Relaxed structures: Ag4Al5

In Ag4Al5, one Ag atom in 12 (next to 5 Ag and 7 Al) was replaced by Mg, Pd or Pb. All runs used one cell of 27 atoms, in which the atoms and the lattice relaxed.

Ag4Al5 (C2/m), relaxed in r2SCAN (VASP):
{"group": "C2/m", "cell": {"a": 9.136, "b": 3.078, "c": 11.262, "beta": 110.37}, "sites": [["Ag", "4i", 0.1064, 0, 0.4356], ["Ag", "4i", 0.2156, 0, 0.8812], ["Al", "2a", 0, 0, 0], ["Al", "4i", 0.0579, 0.5, 0.2207], ["Al", "4i", 0.164, 0.5, 0.6599]]}

Ag4Al5 (C2/m), relaxed in PBEsol (VASP):
{"group": "C2/m", "cell": {"a": 9.076, "b": 3.09, "c": 11.188, "beta": 110.48}, "sites": [["Ag", "4i", 0.1072, 0, 0.4359], ["Ag", "4i", 0.2167, 0, 0.8815], ["Al", "2a", 0, 0, 0], ["Al", "4i", 0.057, 0.5, 0.2212], ["Al", "4i", 0.1621, 0.5, 0.6578]]}

Mg substituting for Ag (next to 5 Ag and 7 Al) in Ag4Al5 (C2/m), 1 in 12, relaxed in r2SCAN (VASP):
27
Lattice="-4.5597 -4.4299 0.0962 -4.5597 4.4299 0.0962 4.0723 0 -11.1779" pbc="T T T"
Ag -2.973 -1.488 -9.784
Ag 1.589 0 -9.804
Ag -2.973 1.488 -9.784
Al -0.901 0 -8.673
Al -0.895 -2.945 -8.647
Al -0.895 2.945 -8.647
Al 1.124 -1.493 -7.353
Al -3.361 0 -7.377
Al 1.124 1.493 -7.353
Ag -1.314 -1.488 -6.229
Ag -1.314 1.488 -6.229
Mg -5.81 0 -6.028
Ag 0.867 0 -4.859
Ag -3.747 -1.482 -4.751
Ag -3.747 1.482 -4.751
Al -1.628 0 -3.751
Al -1.644 -2.908 -3.653
Al -1.644 2.908 -3.653
Al -4.157 0 -2.381
Al -4.161 -2.976 -2.321
Al -4.161 2.976 -2.321
Ag -2.095 -1.462 -1.25
Ag -6.62 0 -1.161
Ag -2.095 1.462 -1.25
Al -0.004 0 0
Al -4.565 -1.475 0.093
Al -4.565 1.475 0.093

Mg substituting for Ag (next to 5 Ag and 7 Al) in Ag4Al5 (C2/m), 1 in 12, relaxed in PBEsol (VASP):
27
Lattice="-4.526 -4.4365 0.1032 -4.526 4.4365 0.1032 4.0598 0 -11.1539" pbc="T T T"
Ag -2.942 -1.49 -9.763
Ag 1.587 0 -9.779
Ag -2.942 1.49 -9.763
Al -0.884 -2.946 -8.62
Al -0.885 0 -8.647
Al -0.884 2.946 -8.62
Al 1.133 -1.499 -7.309
Al -3.312 0 -7.339
Al 1.133 1.499 -7.309
Ag -1.29 -1.487 -6.207
Ag -1.29 1.487 -6.207
Mg -5.745 0 -5.994
Ag 0.86 0 -4.853
Ag -3.717 -1.49 -4.729
Ag -3.717 1.49 -4.729
Al -1.619 0 -3.78
Al -1.637 -2.908 -3.65
Al -1.637 2.908 -3.65
Al -4.111 0 -2.375
Al -4.121 -2.985 -2.313
Al -4.121 2.985 -2.313
Ag -2.071 -1.464 -1.239
Ag -2.071 1.464 -1.239
Ag -6.56 0 -1.14
Al -0.005 0 0
Al -4.53 -1.477 0.098
Al -4.53 1.477 0.098

Pd substituting for Ag (next to 5 Ag and 7 Al) in Ag4Al5 (C2/m), 1 in 12, relaxed in r2SCAN (VASP):
27
Lattice="-4.5715 -4.6032 0.028 -4.5715 4.6032 0.028 3.9272 0 -10.4881" pbc="T T T"
Al -0.638 -1.552 -10.443
Al -0.638 1.552 -10.443
Ag 1.487 0 -9.251
Ag -3.055 -1.538 -9.161
Ag -3.055 1.538 -9.161
Al -0.953 -3.092 -8.111
Al -0.97 0 -8.121
Al -0.953 3.092 -8.111
Al -3.432 -3.114 -6.843
Al -3.512 0 -6.831
Al -3.432 3.114 -6.843
Pd -5.998 0 -5.972
Ag -1.372 -1.537 -5.894
Ag -1.372 1.537 -5.894
Ag -3.85 -1.515 -4.546
Ag 0.709 0 -4.548
Ag -3.85 1.515 -4.546
Al -1.753 -3.123 -3.641
Al -1.753 3.123 -3.641
Al -1.754 0 -3.544
Al -4.251 -3.054 -2.297
Al -4.245 0 -2.268
Al -4.251 3.054 -2.297
Ag -2.139 -1.565 -1.246
Ag -6.715 0 -1.207
Ag -2.139 1.565 -1.246
Al -9.136 0 0.057

Pd substituting for Ag (next to 5 Ag and 7 Al) in Ag4Al5 (C2/m), 1 in 12, relaxed in PBEsol (VASP):
27
Lattice="-4.5442 -4.6147 0.0293 -4.5442 4.6147 0.0293 3.9071 0 -10.4254" pbc="T T T"
Al -0.63 -1.555 -10.378
Al -0.63 1.555 -10.378
Ag 1.469 0 -9.198
Ag -3.045 -1.544 -9.112
Ag -3.045 1.544 -9.112
Al -0.958 -3.103 -8.058
Al -0.979 0 -8.067
Al -0.958 3.103 -8.058
Al -3.406 -3.12 -6.784
Al -3.481 0 -6.773
Al -3.406 3.12 -6.784
Ag -1.358 -1.543 -5.856
Pd -5.953 0 -5.922
Ag -1.358 1.543 -5.856
Ag -3.83 -1.519 -4.52
Ag 0.696 0 -4.524
Ag -3.83 1.519 -4.52
Al -1.749 -3.133 -3.636
Al -1.749 3.133 -3.636
Al -1.75 0 -3.538
Al -4.208 -3.06 -2.286
Al -4.205 0 -2.257
Al -4.208 3.06 -2.286
Ag -2.111 -1.569 -1.231
Ag -6.663 0 -1.191
Ag -2.111 1.569 -1.231
Al -9.082 0 0.057

Pb substituting for Ag (next to 5 Ag and 7 Al) in Ag4Al5 (C2/m), 1 in 12, relaxed in r2SCAN (VASP):
27
Lattice="-4.519 -4.5872 0.0895 -4.519 4.5872 0.0895 4.0229 0 -11.2395" pbc="T T T"
Ag -2.947 -1.513 -9.908
Ag 1.57 0 -9.854
Ag -2.947 1.513 -9.908
Al -0.932 -3.015 -8.827
Al -0.932 3.015 -8.827
Al -0.832 0 -8.722
Al -3.318 0 -7.55
Al -3.422 -2.841 -7.395
Al -3.422 2.841 -7.395
Ag -1.285 -1.424 -6.283
Ag -1.285 1.424 -6.283
Pb -5.815 0 -6.07
Ag -3.677 -1.659 -4.728
Ag -3.677 1.659 -4.728
Ag 0.763 0 -4.639
Al -1.693 0 -3.738
Al -1.611 -2.955 -3.593
Al -1.611 2.955 -3.593
Al -4.129 0 -2.407
Al -4.121 -3.077 -2.277
Al -4.121 3.077 -2.277
Ag -2.084 -1.494 -1.236
Ag -6.561 0 -1.177
Ag -2.084 1.494 -1.236
Al -0.018 0 -0.008
Al -4.514 -1.496 0.056
Al -4.514 1.496 0.056

Pb substituting for Ag (next to 5 Ag and 7 Al) in Ag4Al5 (C2/m), 1 in 12, relaxed in PBEsol (VASP):
27
Lattice="-4.4903 -4.5889 0.0945 -4.4903 4.5889 0.0945 4.0108 0 -11.1833" pbc="T T T"
Al 3.992 0 -11.181
Ag -2.927 -1.517 -9.855
Ag -2.927 1.517 -9.855
Ag 1.578 0 -9.796
Al -0.925 -3 -8.76
Al -0.925 3 -8.76
Al -0.822 0 -8.686
Al -3.273 0 -7.504
Al -3.39 -2.872 -7.301
Al -3.39 2.872 -7.301
Ag -1.284 -1.427 -6.246
Ag -1.284 1.427 -6.246
Pb -5.728 0 -6.013
Ag -3.659 -1.688 -4.69
Ag 0.76 0 -4.675
Ag -3.659 1.688 -4.69
Al -1.691 0 -3.781
Al -1.604 -2.963 -3.575
Al -1.604 2.963 -3.575
Al -4.082 0 -2.4
Al -4.087 -3.098 -2.271
Al -4.087 3.098 -2.271
Ag -2.062 -1.493 -1.226
Ag -6.505 0 -1.153
Ag -2.062 1.493 -1.226
Al -4.481 -1.501 0.057
Al -4.481 1.501 0.057
